Relaxed structures: Mg4ZnO5

In Mg4ZnO5, one Zn atom in 4 was replaced by Li, Al or In. All runs used one cell of 40 atoms, in which the atoms and the lattice relaxed.

Li substituting for Zn in Mg4ZnO5 (I4/m), 1 in 4, spin-polarized, relaxed in PBE:
{"group": "I4/m", "cell": {"a": 9.548, "c": 8.474}, "sites": [["Li", "2b", 0, 0, 0.5], ["Mg", "8h", 0.098, 0.7056, 0.5], ["Mg", "8h", 0.0998, 0.701, 0], ["Mg", "16i", 0.0985, 0.2001, 0.2522], ["O", "4c", 0, 0.5, 0], ["O", "4e", 0, 0, 0.2408], ["O", "8h", 0.1007, 0.2037, 0], ["O", "8h", 0.1019, 0.2046, 0.5], ["O", "16i", 0.1003, 0.7023, 0.2502], ["Zn", "2a", 0, 0, 0], ["Zn", "4d", 0, 0.5, 0.25]]}

Al substituting for Zn in Mg4ZnO5 (I4/m), 1 in 4, relaxed in PBE:
{"group": "I4/m", "cell": {"a": 9.566, "c": 8.577}, "sites": [["Al", "2b", 0, 0, 0.5], ["Mg", "8h", 0.0983, 0.701, 0], ["Mg", "8h", 0.099, 0.7003, 0.5], ["Mg", "16i", 0.0986, 0.2015, 0.2493], ["O", "4c", 0, 0.5, 0], ["O", "4e", 0, 0, 0.2756], ["O", "8h", 0.0932, 0.1906, 0.5], ["O", "8h", 0.1027, 0.2043, 0], ["O", "16i", 0.1022, 0.7048, 0.248], ["Zn", "2a", 0, 0, 0], ["Zn", "4d", 0, 0.5, 0.25]]}

In substituting for Zn in Mg4ZnO5 (I4/m), 1 in 4, relaxed in PBE:
{"group": "I4/m", "cell": {"a": 9.669, "c": 8.609}, "sites": [["In", "2b", 0, 0, 0.5], ["Mg", "8h", 0.0978, 0.7022, 0], ["Mg", "8h", 0.0981, 0.6968, 0.5], ["Mg", "16i", 0.1004, 0.2045, 0.2462], ["O", "4c", 0, 0.5, 0], ["O", "4e", 0, 0, 0.2415], ["O", "8h", 0.1015, 0.2067, 0], ["O", "8h", 0.1033, 0.2093, 0.5], ["O", "16i", 0.1, 0.7052, 0.2506], ["Zn", "2a", 0, 0, 0], ["Zn", "4d", 0, 0.5, 0.25]]}
